Relaxed structures: Ti2GaC

One point defect at a time was put into Ti2GaC: C vacancy; Ga-on-C antisite; Ti-on-Ga antisite. The perfect cell has 28 atoms. Its lattice was held, and the atoms relaxed.

Ti2GaC (R-3m), relaxed in PBEsol:
{"group": "R-3m", "cell": {"a": 3.044, "c": 19.921}, "sites": [["C", "3b", 0, 0, 0.5], ["Ga", "3a", 0, 0, 0], ["Ti", "6c", 0, 0, 0.2238]]}

A neutral C vacancy in Ti2GaC (R-3m), 28-atom cell, relaxed in r2SCAN:
{"group": "R-3", "cell": {"a": 8.117, "c": 20.016}, "sites": [["C", "18f", 0.0483, 0.2399, 0.1665], ["Ga", "3a", 0, 0, 0], ["Ga", "18f", 0.0467, 0.237, 0.6669], ["Ti", "6c", 0, 0, 0.2231], ["Ti", "18f", 0.0466, 0.2385, 0.8904], ["Ti", "18f", 0.0493, 0.2457, 0.441]]}

A neutral C vacancy in Ti2GaC (R-3m), 28-atom cell, relaxed in PBEsol:
{"group": "R-3", "cell": {"a": 8.055, "c": 19.921}, "sites": [["C", "18f", 0.0482, 0.8084, 0.6665], ["Ga", "3b", 0, 0, 0.5], ["Ga", "18f", 0.0467, 0.8096, 0.1669], ["Ti", "6c", 0, 0, 0.2769], ["Ti", "18f", 0.0469, 0.8082, 0.3904], ["Ti", "18f", 0.0493, 0.8044, 0.9413]]}

A neutral Ga-on-C antisite in Ti2GaC (R-3m), 28-atom cell, relaxed in r2SCAN:
{"group": "R-3", "cell": {"a": 8.117, "c": 20.016}, "sites": [["C", "18f", 0.044, 0.2368, 0.1661], ["Ga", "3a", 0, 0, 0], ["Ga", "3b", 0, 0, 0.5], ["Ga", "18f", 0.0654, 0.2366, 0.666], ["Ti", "6c", 0, 0, 0.223], ["Ti", "18f", 0.0417, 0.2358, 0.8904], ["Ti", "18f", 0.0573, 0.2686, 0.4361]]}

A neutral Ga-on-C antisite in Ti2GaC (R-3m), 28-atom cell, relaxed in PBEsol:
{"group": "R-3", "cell": {"a": 8.055, "c": 19.921}, "sites": [["C", "18f", 0.044, 0.807, 0.666], ["Ga", "3a", 0, 0, 0], ["Ga", "3b", 0, 0, 0.5], ["Ga", "18f", 0.0649, 0.8287, 0.1659], ["Ti", "6c", 0, 0, 0.277], ["Ti", "18f", 0.0417, 0.8057, 0.3905], ["Ti", "18f", 0.0578, 0.788, 0.936]]}

A neutral Ti-on-Ga antisite in Ti2GaC (R-3m), 28-atom cell, relaxed in r2SCAN:
{"group": "R-3", "cell": {"a": 8.117, "c": 20.016}, "sites": [["C", "3b", 0, 0, 0.5], ["C", "18f", 0.049, 0.2382, 0.1685], ["Ga", "18f", 0.0551, 0.257, 0.6658], ["Ti", "3a", 0, 0, 0], ["Ti", "6c", 0, 0, 0.2278], ["Ti", "18f", 0.0441, 0.2371, 0.4421], ["Ti", "18f", 0.0475, 0.2374, 0.8888]]}

A neutral Ti-on-Ga antisite in Ti2GaC (R-3m), 28-atom cell, relaxed in PBEsol:
{"group": "R-3", "cell": {"a": 8.055, "c": 19.921}, "sites": [["C", "3b", 0, 0, 0.5], ["C", "18f", 0.0488, 0.8109, 0.1682], ["Ga", "18f", 0.0536, 0.7998, 0.6659], ["Ti", "3a", 0, 0, 0], ["Ti", "6c", 0, 0, 0.2272], ["Ti", "18f", 0.0442, 0.807, 0.4423], ["Ti", "18f", 0.0475, 0.8097, 0.889]]}
